Relaxed structures from a DFT study of Ta on Nb's site in LiNbO3 (R3c)

They can include metastable forms and reference structures, such as a clean host or a free molecule. Learned potentials proposed many of the starting structures, and made any amorphous part.

A periodic cell (Li38Nb37O114Ta, charge +3, atomic moments summing to 0.8 μB), relaxed in r2SCAN:
190
Lattice="7.7065 10.3818 4.6279 12.8441 -1.4831 -4.6279 -5.1376 11.8649 -4.6279" pbc="T T T"
O 5.984 10.461 -7.69
O 8.332 9.036 -7.614
O 8.865 11.615 -7.338
Li 10.308 8.876 -7.118
Li 4.952 8.776 -6.934
Li 7.654 13.498 -6.813
Ta 7.297 10.293 -6.391
Nb 10.31 5.991 -6.257
Nb 2.57 10.377 -6.225
O 9.306 11.013 -6.208
Nb 10.289 14.842 -6.242
O 9.286 4.614 -5.362
O 9.584 7.584 -5.392
O 11.711 9.095 -5.374
O -0.878 10.197 -5.35
O 4.256 10.183 -5.359
O 6.997 11.867 -5.378
O 12.168 11.946 -5.363
O 9.274 13.506 -5.35
O 6.809 14.619 -5.361
O 9.604 16.375 -5.353
O 12.169 3.026 -5.346
O 6.824 5.77 -5.349
O 11.932 5.793 -5.316
O 4.435 7.463 -5.339
O 6.689 8.95 -5.309
O 1.579 9.012 -5.338
O 1.914 11.925 -5.345
O 4.144 13.463 -5.345
O 11.965 14.658 -5.348
O 11.858 17.912 -5.337
Li 10.304 3.035 -4.644
Li 2.557 7.381 -4.613
Li 7.703 7.427 -4.59
Li 12.903 7.418 -4.62
Li 0.114 11.774 -4.621
Li 5.113 11.859 -4.571
Li 7.702 16.288 -4.599
Li 12.847 16.324 -4.61
Li 10.362 12.027 -4.531
Nb -2.209 13.405 -4.162
Nb 10.16 0.132 -4.027
Nb 7.794 4.479 -3.969
Nb 12.85 4.45 -3.895
Nb 0.037 8.877 -3.919
Nb 5.09 8.885 -3.87
Nb 7.689 13.329 -3.913
Nb 2.581 13.355 -3.899
Nb 12.854 13.39 -3.928
Nb 10.27 17.759 -3.897
Nb 15.374 17.798 -3.918
Nb 10.346 8.744 -3.845
O 5.842 1.565 -3.096
O 8.711 3.087 -3.053
O 6.056 4.333 -3.064
O -1.677 8.709 -3.053
O 8.595 8.734 -3.096
O 13.694 8.688 -3.053
O 10.898 10.425 -3.14
O -1.517 11.967 -3.118
O 8.711 11.95 -3.093
O 11.18 13.166 -3.058
O -1.837 14.89 -3.051
O 8.581 -0.172 -3.044
O 10.972 1.516 -3.025
O 3.58 3.081 -3.037
O 13.844 3.077 -3.029
O 11.168 4.251 -3.036
O 3.248 5.987 -3.035
O 8.415 6 -3.042
O 13.536 5.977 -3.006
O 11.257 7.429 -2.965
O 0.982 7.506 -3.025
O 6.122 7.542 -3.018
O 3.418 8.721 -3.019
O 0.682 10.416 -3.019
O 5.796 10.428 -3.026
O 16.079 10.435 -3.044
O 3.554 11.992 -3.02
O 13.832 11.982 -3.041
O 6.02 13.147 -3.041
O 0.896 13.178 -3.036
O 16.305 13.177 -3.039
O 3.258 14.897 -3.023
O 8.367 14.857 -3.031
O 13.544 14.902 -3.031
O 1.008 16.449 -3.031
O 6.125 16.425 -3.02
O 11.28 16.42 -3.023
O 16.394 16.489 -3.017
O 3.471 17.63 -3.02
O 8.598 17.594 -3.028
O 13.72 17.636 -3.023
O 10.917 19.334 -3.036
Li 7.699 1.467 -2.284
Li 0.005 5.902 -2.292
Li 15.431 5.92 -2.303
Li 5.128 6.003 -2.303
Li 2.555 10.385 -2.27
Li 7.699 10.372 -2.327
Li 12.801 10.361 -2.333
Li 5.143 14.816 -2.287
Li 10.265 14.811 -2.293
Li 0.05 14.856 -2.271
Li 15.431 14.852 -2.321
Li 7.71 19.268 -2.297
Li 10.275 5.867 -2.209
Nb 5.271 3.111 -1.729
Nb 15.332 11.872 -1.652
Nb -0.004 2.958 -1.58
Nb 10.255 2.965 -1.589
Nb 2.561 7.4 -1.583
Nb 7.713 7.422 -1.597
Nb 17.956 7.414 -1.598
Nb 10.261 11.839 -1.62
Nb -0.017 11.89 -1.614
Nb 5.136 11.862 -1.58
Nb 2.593 16.326 -1.593
Nb 7.699 16.297 -1.587
Nb 12.841 16.3 -1.57
Nb 5.159 20.772 -1.59
Nb 12.897 7.395 -1.546
O 4.306 1.57 -0.804
O 11.953 11.64 -0.783
O 1.909 0.087 -0.67
O 6.849 2.804 -0.742
O 4.465 4.492 -0.728
O 9.604 4.508 -0.713
O 1.556 6.047 -0.711
O 11.877 6.044 -0.682
O 6.725 6.061 -0.724
O 4.245 7.225 -0.728
O 9.388 7.232 -0.719
O 14.56 7.243 -0.7
O 1.879 8.944 -0.712
O 12.17 8.94 -0.721
O 7.031 8.96 -0.729
O 17.287 8.973 -0.743
O 4.126 10.507 -0.711
O 9.286 10.486 -0.729
O 14.439 10.492 -0.727
O 19.593 10.485 -0.664
O 1.633 11.665 -0.715
O 6.817 11.689 -0.722
O 17.092 11.725 -0.748
O 4.465 13.409 -0.706
O 9.604 13.375 -0.728
O 14.734 13.411 -0.731
O 6.714 14.943 -0.696
O 11.865 14.93 -0.712
O 1.583 14.965 -0.724
O 4.25 16.149 -0.7
O 9.385 16.104 -0.723
O 7.03 17.844 -0.719
O 1.9 17.872 -0.697
O 4.152 19.455 -0.676
O 1.667 20.583 -0.729
O 1.671 2.753 -0.638
Li 12.839 13.311 -0.058
Li 2.558 4.483 0.024
Li 7.725 4.47 0.048
Li 5.132 8.902 0.011
Li 10.28 8.896 0.027
Li 15.417 8.874 0.039
Li 2.576 13.343 -0.019
Li 7.715 13.334 0.023
Li 5.145 17.816 0.009
Nb 5.152 5.939 0.72
Nb 10.29 5.937 0.737
Nb 2.553 10.372 0.721
Nb 7.7 10.376 0.713
Nb 12.849 10.384 0.711
Nb 5.143 14.832 0.735
Nb 10.279 14.825 0.719
O 3.463 5.748 1.579
O 5.818 7.478 1.594
O 10.958 7.48 1.612
O 3.548 9.014 1.597
O 8.702 9.039 1.618
O 13.83 9.027 1.604
O 6.028 10.201 1.587
O 11.173 10.217 1.59
O 8.381 11.918 1.607
O 6.129 13.471 1.634
O 8.62 14.621 1.619
O 5.806 16.386 1.628
Li 10.265 11.867 2.146
Li 5.115 11.846 2.25
Li 7.704 7.436 2.326
Li 7.717 10.327 4.353

A periodic cell (Li16Nb15O48Ta, charge +4), relaxed in HSE06:
80
Lattice="-5.1376 -8.8986 0 -10.2753 0 0 -5.1376 -2.9662 -9.2559" pbc="T T T"
Li -12.834 -7.431 -9.24
Li -7.724 -7.353 -9.198
O -9.691 -9.71 -8.87
Nb -17.636 -10.497 -8.767
Nb -10.321 -5.946 -8.552
Nb -12.869 -10.41 -8.474
Nb -15.418 -5.974 -8.549
O -17.472 -9.002 -7.694
O -12.223 -8.861 -7.68
O -9.278 -7.207 -7.662
O -11.932 -6.158 -7.667
O -6.769 -6.211 -7.679
O -9.665 -4.39 -7.709
O -14.826 -4.347 -7.682
O -14.465 -10.621 -7.627
O -14.419 -7.245 -7.644
O -11.878 -2.871 -7.599
O -6.626 -2.773 -7.594
Li -7.8 -4.579 -7.113
Li -12.923 -4.5 -6.99
Li -15.431 -8.897 -6.907
Li -10.376 -8.727 -6.903
Nb -7.75 -7.474 -6.239
Nb -12.867 -7.44 -6.237
Nb -10.307 -3.017 -6.246
Ta -5.236 -3.176 -6.137
O -16.024 -10.421 -5.351
O -10.866 -10.419 -5.381
O -8.755 -8.781 -5.386
O -16.37 -7.731 -5.409
O -11.23 -7.682 -5.366
O -13.78 -3.223 -5.401
O -8.612 -3.232 -5.357
O -13.865 -8.737 -5.345
O -13.475 -5.911 -5.335
O -8.349 -5.948 -5.339
O -11.237 -4.355 -5.299
O -6.122 -4.468 -5.212
Li -15.372 -6.138 -4.903
Li -12.841 -10.344 -4.676
Li -10.256 -6.085 -4.725
Li -12.873 -1.523 -4.712
Nb -12.736 -4.472 -3.979
Nb -7.813 -4.399 -4
Nb -10.294 -8.961 -3.948
Nb -15.429 -8.928 -3.924
O -11.938 -9.197 -3.082
O -6.78 -9.14 -3.063
O -9.72 -7.384 -3.073
O -14.835 -7.344 -3.082
O -12.217 -2.948 -3.059
O -6.859 -5.861 -2.962
O -9.403 -4.664 -3.024
O -4.235 -4.62 -3.018
O -7.1 -3.009 -3.03
O -9.278 -1.311 -3.019
O -4.126 -1.288 -2.999
O -11.925 -5.773 -2.948
Li -12.886 -7.499 -2.718
Li -7.869 -7.578 -2.494
Li -10.289 -2.913 -2.315
Li -5.132 -2.836 -2.292
Nb -5.295 -5.715 -1.977
Nb -10.149 -5.88 -1.667
Nb -7.721 -1.518 -1.611
Nb -2.538 -1.529 -1.637
O -5.791 -4.419 -0.755
O -11.182 -1.81 -0.759
O -6.076 -1.712 -0.754
O -13.473 -8.87 -0.675
O -8.116 -8.803 -0.728
O -11.123 -7.366 -0.699
O -8.576 -6.201 -0.737
O -10.893 -4.512 -0.667
O -8.712 -2.811 -0.717
O -3.586 -2.752 -0.724
O -13.924 -6.171 -0.568
O -5.617 -7.242 -0.433
Li -4.91 -0.183 -0.157
Li -10.253 -0.242 -0.126

A periodic cell (Li16Nb15O48Ta, charge +3, net moment 1 μB), relaxed in HSE06:
80
Lattice="-5.1376 -8.8986 0 -10.2753 0 0 -5.1376 -2.9662 -9.2559" pbc="T T T"
Li -10.163 -3.103 -9.255
Li -7.727 -7.393 -9.218
Li -12.809 -7.316 -9.239
Nb -17.612 -10.331 -8.758
Nb -12.927 -10.269 -8.59
Nb -10.267 -5.965 -8.546
Nb -15.434 -5.913 -8.523
O -14.474 -10.583 -7.656
O -17.304 -8.873 -7.663
O -11.921 -6.193 -7.675
O -6.789 -6.148 -7.658
O -6.839 -2.864 -7.662
O -11.777 -2.808 -7.711
O -12.224 -8.877 -7.608
O -9.262 -7.255 -7.646
O -14.421 -7.198 -7.635
O -9.691 -4.43 -7.648
O -14.834 -4.349 -7.602
O -9.081 -10.712 -7.282
Li -12.778 -4.495 -7.144
Li -7.917 -4.599 -6.981
Li -15.39 -8.869 -6.868
Li -10.358 -8.702 -6.809
Ta -5.545 -3.044 -6.352
Nb -12.873 -7.358 -6.208
Nb -7.7 -7.428 -6.212
Nb -10.297 -2.966 -6.203
O -13.807 -2.383 -6.181
O -10.97 -10.393 -5.355
O -8.752 -8.712 -5.352
O -16.02 -10.324 -5.34
O -13.863 -8.67 -5.33
O -16.36 -7.633 -5.318
O -11.245 -7.613 -5.324
O -8.341 -5.901 -5.341
O -13.483 -5.775 -5.349
O -11.394 -4.226 -5.327
O -8.662 -3.221 -5.345
O -6.145 -4.376 -5.248
Li -10.22 -5.974 -4.767
Li -12.892 -10.361 -4.591
Li -7.593 -10.21 -4.552
Li -15.386 -5.967 -4.577
Nb -15.398 -8.89 -3.903
Nb -10.274 -8.902 -3.89
Nb -7.686 -4.483 -3.882
Nb -12.766 -4.602 -3.8
O -12.265 -2.95 -3.101
O -4.134 -1.336 -3.055
O -11.911 -9.14 -3.02
O -6.764 -9.139 -3.037
O -14.785 -7.358 -3.007
O -9.629 -7.387 -3.031
O -6.743 -5.775 -2.956
O -9.417 -4.661 -3.047
O -4.193 -4.675 -3.045
O -7.112 -2.965 -3.005
O -9.258 -1.284 -3.007
O -11.861 -5.885 -2.905
Li -12.896 -7.531 -2.419
Li -7.686 -7.497 -2.389
Li -10.298 -2.869 -2.355
Li -5.139 -3.001 -2.325
Nb -10.155 -5.822 -1.668
Nb -7.69 -1.487 -1.575
Nb -2.601 -1.5 -1.607
Nb -5.122 -5.964 -1.549
O -11.218 -1.757 -0.752
O -8.315 -8.854 -0.745
O -13.442 -8.838 -0.672
O -11.09 -7.308 -0.727
O -8.568 -6.092 -0.708
O -10.897 -4.46 -0.684
O -5.755 -4.433 -0.71
O -8.726 -2.76 -0.679
O -3.58 -2.804 -0.706
O -6.066 -1.729 -0.712
O -6.082 -7.271 -0.639
O -13.759 -6.203 -0.63
Li -15.41 -8.985 -0.339

A periodic cell (Li16Nb15O48Ta, charge +2), relaxed in HSE06:
80
Lattice="-5.1376 -8.8986 0 -10.2753 0 0 -5.1376 -2.9662 -9.2559" pbc="T T T"
Li -7.735 -7.401 -9.229
Li -12.823 -7.331 -9.243
Nb -17.707 -10.356 -8.676
Nb -12.89 -10.286 -8.579
Nb -10.274 -5.952 -8.537
Nb -15.44 -5.932 -8.539
O -9.277 -7.259 -7.653
O -14.417 -7.225 -7.651
O -11.929 -6.151 -7.673
O -6.807 -6.166 -7.676
O -14.874 -4.4 -7.656
O -9.653 -4.431 -7.651
O -11.737 -2.815 -7.717
O -6.726 -2.807 -7.694
O -14.442 -10.591 -7.65
O -17.3 -8.876 -7.65
O -12.211 -8.854 -7.626
O -9.081 -10.72 -7.285
Li -12.872 -4.397 -7.056
Li -7.837 -4.557 -6.987
Li -15.382 -8.875 -6.885
Li -10.291 -8.793 -6.829
Ta -5.44 -2.972 -6.321
Nb -12.865 -7.355 -6.221
Nb -7.706 -7.417 -6.22
Nb -10.28 -2.979 -6.205
O -13.775 -2.548 -6.086
O -16.008 -10.332 -5.356
O -13.49 -5.759 -5.368
O -11.018 -10.347 -5.338
O -13.862 -8.656 -5.338
O -8.761 -8.684 -5.344
O -16.362 -7.629 -5.324
O -11.249 -7.597 -5.326
O -8.326 -5.885 -5.348
O -6.105 -4.331 -5.256
O -11.347 -4.245 -5.317
O -8.637 -3.211 -5.349
Li -7.674 -10.277 -4.673
Li -10.208 -5.97 -4.72
Li -12.905 -10.351 -4.599
Li -15.399 -5.953 -4.601
Nb -15.414 -8.891 -3.904
Nb -10.302 -8.905 -3.896
Nb -7.69 -4.469 -3.894
Nb -12.771 -4.602 -3.82
O -6.783 -9.138 -3.057
O -12.277 -2.95 -3.122
O -4.161 -1.334 -3.058
O -11.927 -9.126 -3.006
O -14.786 -7.364 -3.014
O -9.647 -7.39 -3.024
O -6.733 -5.77 -2.976
O -9.396 -4.685 -3.042
O -4.193 -4.676 -3.04
O -7.107 -2.955 -3.006
O -9.27 -1.292 -3.023
O -11.871 -5.879 -2.927
Li -7.69 -7.484 -2.383
Li -10.302 -2.906 -2.355
Li -12.896 -7.519 -2.349
Li -5.149 -2.993 -2.312
Nb -5.134 -5.956 -1.563
Nb -10.183 -5.871 -1.643
Nb -7.711 -1.489 -1.574
Nb -2.607 -1.499 -1.621
O -11.232 -1.765 -0.773
O -13.472 -8.861 -0.669
O -8.32 -8.861 -0.742
O -11.172 -7.289 -0.71
O -6.109 -7.269 -0.683
O -8.584 -6.107 -0.702
O -10.924 -4.468 -0.715
O -5.766 -4.431 -0.711
O -8.737 -2.791 -0.708
O -3.593 -2.804 -0.724
O -6.079 -1.725 -0.713
O -13.792 -6.207 -0.616
Li -10.304 -0.099 -0.197
Li -5.064 -0.098 -0.008

A periodic cell (Li16Nb15O48Ta), relaxed in HSE06:
80
Lattice="-5.1376 -8.8986 0 -10.2753 0 0 -5.1376 -2.9662 -9.2559" pbc="T T T"
Nb -17.976 -10.377 -8.548
Nb -12.85 -10.373 -8.547
Nb -15.416 -5.938 -8.548
Nb -10.276 -5.93 -8.539
O -14.481 -10.6 -7.668
O -9.344 -10.605 -7.661
O -17.35 -8.863 -7.662
O -12.217 -8.862 -7.666
O -14.416 -7.241 -7.663
O -9.277 -7.241 -7.661
O -11.912 -6.15 -7.664
O -6.774 -6.155 -7.67
O -14.786 -4.411 -7.657
O -9.644 -4.412 -7.66
O -11.844 -2.789 -7.666
O -6.705 -2.791 -7.658
Li -15.413 -8.9 -6.952
Li -7.709 -4.456 -6.954
Li -12.839 -4.444 -6.952
Li -10.276 -8.892 -6.944
Ta -5.142 -2.965 -6.26
Nb -12.848 -7.411 -6.224
Nb -7.711 -7.413 -6.224
Nb -10.278 -2.964 -6.224
O -16.051 -10.342 -5.352
O -13.852 -8.727 -5.353
O -8.708 -8.728 -5.351
O -8.345 -5.895 -5.353
O -11.281 -4.276 -5.354
O -6.157 -4.279 -5.35
O -10.907 -10.333 -5.348
O -16.353 -7.627 -5.343
O -11.216 -7.629 -5.347
O -13.484 -5.898 -5.347
O -13.777 -3.189 -5.345
O -8.649 -3.174 -5.34
Li -17.988 -10.386 -4.665
Li -12.839 -10.376 -4.651
Li -10.28 -5.93 -4.642
Li -5.144 -5.924 -4.647
Nb -15.413 -8.896 -3.911
Nb -10.281 -8.909 -3.918
Nb -12.852 -4.436 -3.918
Nb -7.694 -4.444 -3.919
O -11.915 -9.118 -3.035
O -6.771 -9.112 -3.031
O -14.777 -7.38 -3.03
O -9.648 -7.382 -3.036
O -11.846 -5.753 -3.038
O -6.705 -5.761 -3.033
O -9.338 -4.671 -3.04
O -4.205 -4.667 -3.032
O -12.211 -2.926 -3.032
O -7.075 -2.93 -3.027
O -9.279 -1.309 -3.031
O -4.139 -1.31 -3.029
Li -12.841 -7.412 -2.341
Li -7.71 -7.414 -2.34
Li -10.272 -2.97 -2.334
Li -5.137 -2.967 -2.326
Nb -10.279 -5.931 -1.614
Nb -5.143 -5.929 -1.6
Nb -7.71 -1.48 -1.599
Nb -2.573 -1.481 -1.6
O -13.482 -8.86 -0.722
O -8.342 -8.862 -0.719
O -11.287 -7.239 -0.729
O -6.146 -7.243 -0.724
O -13.788 -6.144 -0.711
O -8.65 -6.15 -0.719
O -10.908 -4.41 -0.726
O -5.776 -4.41 -0.723
O -8.713 -2.792 -0.721
O -3.576 -2.793 -0.723
O -11.215 -1.696 -0.716
O -6.079 -1.695 -0.714
Li -15.418 -8.896 -0.047
Li -10.28 -8.894 -0.013
Li -12.847 -4.446 -0.018
Li -7.708 -4.444 -0.023

A periodic cell (Li16Nb15O48Ta, charge +1, net moment 1 μB), relaxed in HSE06:
80
Lattice="-5.1376 -8.8986 0 -10.2753 0 0 -5.1376 -2.9662 -9.2559" pbc="T T T"
Nb -15.441 -6.01 -8.595
Nb -10.271 -5.907 -8.554
Nb -17.983 -10.368 -8.539
Nb -12.843 -10.386 -8.542
O -14.475 -10.603 -7.66
O -17.357 -8.857 -7.657
O -12.197 -8.881 -7.656
O -14.412 -7.25 -7.67
O -9.247 -7.213 -7.675
O -11.894 -6.179 -7.66
O -6.752 -6.137 -7.651
O -14.723 -4.433 -7.689
O -9.652 -4.399 -7.66
O -11.856 -2.78 -7.663
O -6.685 -2.81 -7.676
O -9.369 -10.563 -7.617
Li -10.239 -8.796 -7.085
Li -12.755 -4.494 -6.962
Li -15.422 -8.915 -6.938
Li -7.735 -4.444 -6.946
Ta -5.051 -3.123 -6.398
Nb -12.856 -7.433 -6.23
Nb -7.721 -7.411 -6.214
Nb -10.283 -2.953 -6.22
O -13.87 -8.728 -5.36
O -8.744 -8.724 -5.353
O -11.208 -7.71 -5.35
O -13.46 -5.915 -5.352
O -11.285 -4.279 -5.359
O -6.135 -4.245 -5.354
O -13.771 -3.191 -5.352
O -11.013 -10.416 -5.286
O -16.061 -10.339 -5.348
O -16.362 -7.624 -5.339
O -8.336 -5.884 -5.345
O -8.659 -3.179 -5.334
Li -7.728 -10.383 -4.662
Li -10.281 -5.905 -4.664
Li -12.942 -10.372 -4.617
Li -5.136 -5.929 -4.616
Nb -15.429 -8.884 -3.911
Nb -10.258 -8.836 -3.869
Nb -12.833 -4.44 -3.91
Nb -7.705 -4.426 -3.906
O -4.156 -1.312 -3.059
O -11.896 -9.087 -3.014
O -6.785 -9.112 -3.033
O -14.788 -7.375 -3.03
O -9.604 -7.347 -2.998
O -11.828 -5.762 -3.036
O -6.704 -5.742 -3.037
O -9.337 -4.65 -3.019
O -4.194 -4.676 -3.04
O -12.209 -2.928 -3.029
O -7.067 -2.902 -3.04
O -9.275 -1.289 -3.033
Li -10.269 -2.941 -2.363
Li -12.859 -7.399 -2.33
Li -7.668 -7.401 -2.309
Li -5.132 -2.968 -2.341
Nb -10.272 -5.929 -1.596
Nb -5.143 -5.915 -1.605
Nb -7.712 -1.469 -1.595
Nb -2.576 -1.475 -1.606
O -8.348 -8.855 -0.725
O -13.49 -8.848 -0.71
O -11.286 -7.222 -0.709
O -6.16 -7.233 -0.737
O -13.796 -6.146 -0.701
O -8.657 -6.132 -0.693
O -10.933 -4.397 -0.713
O -5.771 -4.4 -0.727
O -8.715 -2.791 -0.733
O -3.586 -2.786 -0.737
O -11.223 -1.696 -0.714
O -6.086 -1.683 -0.702
Li -15.438 -8.886 -0.136
Li -10.278 -8.886 -0.002
Li -7.681 -4.439 -0.021
Li -2.616 -4.447 -0.018

A periodic cell (Li16Nb15O48Ta, charge -2), relaxed in HSE06:
80
Lattice="-5.1376 -8.8986 0 -10.2753 0 0 -5.1376 -2.9662 -9.2559" pbc="T T T"
Nb -17.948 -10.439 -8.636
Nb -12.846 -10.362 -8.559
Nb -15.39 -5.994 -8.643
Nb -10.275 -5.919 -8.552
O -14.481 -10.59 -7.675
O -9.362 -10.591 -7.653
O -12.196 -8.864 -7.665
O -14.399 -7.268 -7.668
O -9.301 -7.238 -7.672
O -11.914 -6.143 -7.676
O -6.778 -6.149 -7.658
O -9.623 -4.415 -7.662
O -11.823 -2.824 -7.67
O -6.731 -2.792 -7.671
O -17.42 -8.892 -7.592
O -14.827 -4.418 -7.617
Li -15.444 -8.91 -6.982
Li -10.242 -8.912 -6.961
Li -12.872 -4.46 -6.993
Li -7.68 -4.481 -6.956
Nb -7.641 -7.41 -6.322
Ta -5.091 -2.964 -6.335
Nb -12.859 -7.416 -6.238
Nb -10.288 -2.967 -6.238
O -16.059 -10.344 -5.361
O -10.92 -10.333 -5.356
O -13.838 -8.741 -5.352
O -16.316 -7.631 -5.352
O -11.233 -7.607 -5.356
O -13.491 -5.895 -5.359
O -11.267 -4.29 -5.352
O -8.658 -3.153 -5.356
O -8.729 -8.635 -5.276
O -8.347 -5.874 -5.343
O -6.152 -4.222 -5.317
O -13.748 -3.178 -5.349
Li -7.715 -10.349 -4.683
Li -10.244 -5.955 -4.661
Li -5.146 -5.903 -4.675
Li -7.674 -1.499 -4.657
Nb -10.242 -8.951 -4.004
Nb -7.688 -4.505 -4.004
Nb -15.414 -8.886 -3.923
Nb -12.848 -4.428 -3.929
O -11.923 -9.116 -3.034
O -6.777 -9.104 -3.046
O -14.76 -7.383 -3.033
O -9.712 -7.41 -2.962
O -11.869 -5.752 -3.045
O -6.69 -5.787 -3.045
O -9.348 -4.662 -3.033
O -4.208 -4.659 -3.046
O -7.132 -2.958 -2.979
O -12.193 -2.929 -3.033
O -9.303 -1.311 -3.045
O -4.124 -1.34 -3.037
Li -7.736 -7.426 -2.367
Li -5.168 -2.98 -2.359
Li -12.813 -7.434 -2.343
Li -10.243 -2.985 -2.336
Nb -10.215 -5.928 -1.696
Nb -7.643 -1.476 -1.695
Nb -5.151 -5.932 -1.611
Nb -2.584 -1.484 -1.611
O -8.355 -8.861 -0.73
O -13.479 -8.843 -0.72
O -6.133 -7.258 -0.726
O -13.802 -6.12 -0.725
O -8.61 -6.144 -0.723
O -10.912 -4.383 -0.72
O -5.785 -4.409 -0.734
O -3.561 -2.809 -0.723
O -8.723 -2.712 -0.665
O -11.231 -1.668 -0.729
O -6.041 -1.693 -0.726
O -11.296 -7.15 -0.645
Li -10.28 -8.866 -0.042
Li -12.81 -4.472 -0.026
Li -7.711 -4.411 -0.047
Li -10.235 -0.025 -0.036

A periodic cell (Li16Nb15O48Ta, charge -1, net moment 1 μB), relaxed in HSE06:
80
Lattice="-5.1376 -8.8986 0 -10.2753 0 0 -5.1376 -2.9662 -9.2559" pbc="T T T"
Nb -17.96 -10.412 -8.591
Nb -15.409 -5.975 -8.597
Nb -12.851 -10.364 -8.546
Nb -10.277 -5.92 -8.539
O -14.484 -10.593 -7.666
O -12.208 -8.86 -7.658
O -14.41 -7.254 -7.66
O -9.292 -7.235 -7.661
O -11.916 -6.144 -7.665
O -9.637 -4.41 -7.654
O -11.836 -2.806 -7.662
O -6.722 -2.786 -7.658
O -9.357 -10.591 -7.648
O -17.398 -8.877 -7.613
O -6.785 -6.142 -7.645
O -14.819 -4.412 -7.624
Li -15.434 -8.904 -6.96
Li -12.857 -4.463 -6.963
Li -10.264 -8.901 -6.944
Li -7.686 -4.463 -6.947
Nb -7.671 -7.402 -6.274
Ta -5.111 -2.965 -6.3
Nb -12.858 -7.411 -6.224
Nb -10.288 -2.963 -6.224
O -16.059 -10.34 -5.351
O -13.49 -5.892 -5.35
O -10.917 -10.331 -5.343
O -13.85 -8.732 -5.347
O -8.729 -8.668 -5.299
O -16.337 -7.625 -5.341
O -11.23 -7.615 -5.345
O -8.352 -5.882 -5.328
O -11.279 -4.281 -5.348
O -6.162 -4.238 -5.326
O -13.767 -3.178 -5.338
O -8.659 -3.16 -5.34
Li -12.826 -10.386 -4.659
Li -7.72 -10.357 -4.663
Li -5.153 -5.908 -4.655
Li -10.267 -5.944 -4.638
Nb -10.261 -8.933 -3.961
Nb -7.697 -4.478 -3.961
Nb -15.416 -8.888 -3.91
Nb -12.854 -4.427 -3.916
O -11.922 -9.108 -3.025
O -6.78 -9.108 -3.035
O -14.774 -7.379 -3.025
O -9.691 -7.395 -2.987
O -6.702 -5.771 -3.034
O -11.86 -5.748 -3.036
O -9.35 -4.656 -3.021
O -4.211 -4.661 -3.034
O -12.205 -2.925 -3.025
O -7.113 -2.942 -2.991
O -9.295 -1.306 -3.031
O -4.135 -1.324 -3.029
Li -12.828 -7.413 -2.328
Li -7.727 -7.42 -2.35
Li -10.263 -2.969 -2.325
Li -5.156 -2.973 -2.333
Nb -10.241 -5.921 -1.657
Nb -5.152 -5.927 -1.598
Nb -7.671 -1.475 -1.648
Nb -2.582 -1.479 -1.598
O -8.354 -8.859 -0.719
O -13.483 -8.849 -0.711
O -11.302 -7.18 -0.67
O -6.143 -7.25 -0.72
O -13.801 -6.131 -0.713
O -8.631 -6.143 -0.715
O -10.915 -4.392 -0.704
O -5.785 -4.406 -0.723
O -3.574 -2.799 -0.718
O -8.721 -2.736 -0.68
O -11.228 -1.68 -0.718
O -6.061 -1.689 -0.715
Li -15.397 -8.905 -0.039
Li -10.284 -8.872 -0.021
Li -12.837 -4.458 -0.008
Li -7.712 -4.42 -0.024

A periodic cell (Li16Nb15O48Ta, charge +4), relaxed in DD-RSH-CAM:
80
Lattice="-5.1376 -8.8986 0 -10.2753 0 0 -5.1376 -2.9662 -9.2559" pbc="T T T"
Li -12.83 -7.43 -9.245
Li -7.723 -7.349 -9.198
O -9.693 -9.721 -8.884
Nb -17.628 -10.491 -8.769
Nb -15.42 -5.975 -8.551
Nb -10.32 -5.948 -8.554
Nb -12.87 -10.414 -8.471
O -17.492 -9.006 -7.696
O -12.245 -8.866 -7.68
O -9.27 -7.19 -7.664
O -11.916 -6.176 -7.668
O -6.76 -6.226 -7.682
O -14.852 -4.353 -7.677
O -9.685 -4.398 -7.705
O -14.448 -10.64 -7.619
O -14.41 -7.219 -7.641
O -11.867 -2.849 -7.597
O -6.623 -2.753 -7.586
Li -7.813 -4.595 -7.122
Li -12.926 -4.498 -6.999
Li -15.424 -8.892 -6.902
Li -10.384 -8.713 -6.912
Nb -7.753 -7.476 -6.239
Nb -12.866 -7.438 -6.238
Nb -10.308 -3.018 -6.243
Ta -5.244 -3.177 -6.132
O -10.851 -10.428 -5.364
O -8.764 -8.763 -5.384
O -16.382 -7.744 -5.411
O -11.242 -7.696 -5.367
O -13.796 -3.243 -5.398
O -16.002 -10.425 -5.349
O -13.872 -8.716 -5.344
O -8.335 -5.959 -5.336
O -13.457 -5.917 -5.334
O -11.25 -4.334 -5.296
O -8.629 -3.256 -5.35
O -6.133 -4.457 -5.206
Li -15.372 -6.142 -4.92
Li -12.846 -10.337 -4.674
Li -10.257 -6.091 -4.733
Li -12.876 -1.524 -4.718
Nb -12.736 -4.471 -3.977
Nb -7.813 -4.403 -3.995
Nb -10.293 -8.96 -3.945
Nb -15.432 -8.926 -3.925
O -11.926 -9.205 -3.08
O -6.77 -9.151 -3.061
O -9.733 -7.39 -3.07
O -14.852 -7.347 -3.09
O -12.239 -2.952 -3.056
O -11.915 -5.758 -2.955
O -6.846 -5.84 -2.953
O -9.388 -4.684 -3.019
O -4.223 -4.64 -3.013
O -7.128 -3.009 -3.029
O -9.273 -1.284 -3.013
O -4.121 -1.268 -2.994
Li -12.885 -7.496 -2.748
Li -7.871 -7.58 -2.505
Li -10.288 -2.906 -2.319
Li -5.13 -2.827 -2.293
Nb -5.287 -5.715 -1.976
Nb -10.142 -5.882 -1.667
Nb -7.72 -1.514 -1.609
Nb -2.536 -1.525 -1.636
O -5.767 -4.424 -0.757
O -11.193 -1.818 -0.759
O -6.087 -1.728 -0.755
O -13.45 -8.872 -0.666
O -8.102 -8.808 -0.723
O -11.124 -7.347 -0.691
O -8.586 -6.217 -0.736
O -10.865 -4.514 -0.668
O -8.72 -2.784 -0.713
O -3.591 -2.727 -0.722
O -13.933 -6.193 -0.567
O -5.607 -7.233 -0.434
Li -4.909 -0.193 -0.163
Li -10.249 -0.243 -0.137
